Trigonal LaYSbBi from first principles

The starting structure is a calculated one from the Alexandria database (agm005198212).

How was it computed?
Structure relaxed by r2SCAN in our DFT code. Relaxed separately: PBEsol (our DFT code), the machine-learned potential SevenNet-l3i5 and the hybrid HSE06 (our DFT code).

Computing times, on virtual CPUs of a shared AMD EPYC server
Method | k-points | One run
r2SCAN (our DFT code) | 9×9×9 | 66 s on 1 CPU
r2SCAN (VASP) | 9×9×9 | not given
PBEsol (our DFT code) | 9×9×9 | 50 s on 1 CPU
r2SCAN+SOC (our DFT code) | 9×9×9 | 1.7 min on 1 CPU
HSE06 (our DFT code) | 9×9×9 | 59 s on 8 CPUs
HISS (our DFT code) | 9×9×9 | 59 s on 8 CPUs
SevenNet-l3i5 | n/a | under 1 s on 1 CPU
One run is the wall time to compute the 4-atom cell from scratch, at fixed geometry with those k-points, plus any analysis of its bands, orbitals and charges, which differs between methods.

HSE06 tends to make a metal's bands too wide and its moments too large, so a GGA is often nearer to measurement. The density of states is a broadened average over interpolated bands, and can be 20% or more from the value at the Fermi level itself.

Where are the atoms?
The crystal is trigonal (R3m). Its primitive cell in JSON:
{"lattice_angstrom": [[-4.5563, 0.0, 0.0], [-2.2782, -3.9459, 0.0], [-2.2782, 1.3153, 7.4241]], "species": ["Y", "Sb", "La", "Bi"], "fractional": [[0.9931, 0.5034, 0.5103], [0.5049, 0.2476, 0.7427], [0.9994, 0.0003, 0.0009], [0.4876, 0.7562, 0.2686]]}

What is known of its stability?
At 0 K, PBEsol finds no imaginary vibration at the zone centre.

What does the calculation predict?
Method | Formation energy (eV/atom) | Bulk modulus (GPa) | Density of states within 0.4 eV of E_F (states/eV per atom) | Shear modulus (GPa)
r2SCAN | −1.347 | n/a | 0.13 | n/a
PBEsol | −1.119 | 59 | 0.20 | 32
SevenNet-l3i5 | −1.100 | 52 | n/a | 23
HSE06 | −1.343 | 57 | 0.11 | 34